Computed properties of Ca3WO6 (C2/m)

The starting structure is a calculated one from the Alexandria database (agm002174559).

Method
We optimised the atoms and lattice with plane-wave r2SCAN in our DFT code, keeping the symmetry. We then ran the hybrid HSE06 (our DFT code) on the result. For comparison we relaxed it with PBEsol (our DFT code).

Computing times, on virtual CPUs of a shared AMD EPYC server
Method | k-points | One run
r2SCAN (our DFT code) | 5×5×5 | 49 s on 1 CPU
PBEsol (our DFT code) | 5×5×5 | 24 s on 1 CPU
r2SCAN (our DFT code, second run) | 5×5×5 | 22 s on 1 CPU
N12-SX (VASP) | 3×3×3 | not given
HSE06 (our DFT code) | 3×3×3 | 46 s on 1 CPU
HSE06+BSE (VASP) | 5×5×5 | not given
One run is the wall time to compute the 10-atom cell from scratch, at fixed geometry with those k-points, plus any analysis of its bands, orbitals and charges, which differs between methods. The time of a method with +BSE in its name includes its semilocal bands and screening, but not the run whose gap it borrows.

Spin-orbit coupling is left out of the properties listed below, though the crystal holds W.

Structure
The crystal is monoclinic (C2/m). Its primitive cell in JSON:
{"lattice_angstrom": [[4.8579, -2.8565, -0.0034], [4.8579, 2.8565, -0.0034], [-3.1357, 0.0, 4.7147]], "species": ["O", "O", "O", "O", "O", "O", "Ca", "Ca", "Ca", "W"], "fractional": [[0.2814, 0.2814, 0.1568], [0.7186, 0.7186, 0.8432], [0.8051, 0.3354, 0.3454], [0.1949, 0.6646, 0.6546], [0.6646, 0.1949, 0.6546], [0.3354, 0.8051, 0.3454], [0.0, 0.0, 0.0], [0.2467, 0.2467, 0.7168], [0.7533, 0.7533, 0.2832], [0.5, 0.5, 0.5]]}

Properties
Property | Method and value
Band gap (eV) | r2SCAN gives 3.55, HSE06 gives 4.61, PBEsol gives 3.11
Formation energy (eV/atom) | r2SCAN gives −3.024, PBEsol gives −2.862
Volume per atom (Å³) | r2SCAN gives 13.08, PBEsol gives 12.93
Bulk modulus (GPa) | PBEsol gives 127

In r2SCAN the gap is nearly direct; the valence edge is mainly O p; the conduction edge is mainly W d. Excitons were added by the Bethe-Salpeter equation (HSE06+BSE, in VASP), on PBEsol bands moved rigidly to the gap of HSE06. In tests, such excitons' binding energies lay up to 35% above those of published calculations. The ions are held still. In a polar crystal their screening weakens the real binding, at times severalfold if it is well under 1 eV. The equation's k-mesh and limited bands can put its refractive index 5% off, or 10% near the absorption edge. HSE06's gap is often 1 to 3 eV too narrow in a wide-gap crystal, and about 1 eV in a thin film, which puts the excitons too low by as much, and an index up to 15% too high. In HSE06+BSE, the lowest direct exciton's binding energy is 1.16 eV, the lowest bright exciton's energy is 4.04 eV and the mean refractive index at 589 nm is 2.18. The binding energy counts from the smallest direct gap, and that exciton is dark or weak.

Experiment
A sample of this composition has been made, with a cell that fits P21/c (Andrews et al., 2015).

Stability
At 0 K, r2SCAN finds a vibration that is very soft or unstable.